Orthorhombic RhAl7 from first principles

RhAl7 was derived from CuAl7 (Pmmm; itself made from Al by substitution) by replacing Cu by Rh.

Method
VASP relaxed the cell in PBEsol, with PBE PAW potentials (Al, Rh_pv), a 500 eV cutoff, Gaussian smearing of 0.1 eV. A copy was also relaxed with the machine-learned potential MACE-MPA-0.

Computing times, on virtual CPUs of a shared server
Method | k-points | One run
PBEsol (VASP) | 14×10×4 | 2.8 min on 1 CPU
MACE-MPA-0 | n/a | under 1 s on 1 CPU
One run is the wall time to compute the 8-atom cell from scratch, at fixed geometry with those k-points, plus any analysis of its bands, orbitals and charges, which differs between methods.

The density of states is a broadened average over interpolated bands, and can be 20% or more from the value at the Fermi level itself.

Structure
The crystal is orthorhombic, Pmmm (No. 47), with a = 2.863 Å, b = 3.830 Å, c = 11.103 Å. Its sites are Al 2q (0, 0, 0.1151), 2t (1/2, 1/2, 0.2402), 2q (0, 0, 0.3678), 1h (1/2, 1/2, 1/2); Rh 1f (1/2, 1/2, 0).

Properties
Property | PBEsol | MACE-MPA-0
Formation energy (eV/atom) | −0.260 | −0.249
Volume per atom (Å³) | 15.22 | 15.50
Bulk modulus (GPa) | n/a | 101
Density of states at E_F (states/eV per atom) | 0.32 | n/a

It has no band gap in PBEsol.

Stability
At 0 K, MACE-MPA-0 finds no imaginary vibration in a supercell of 64 atoms.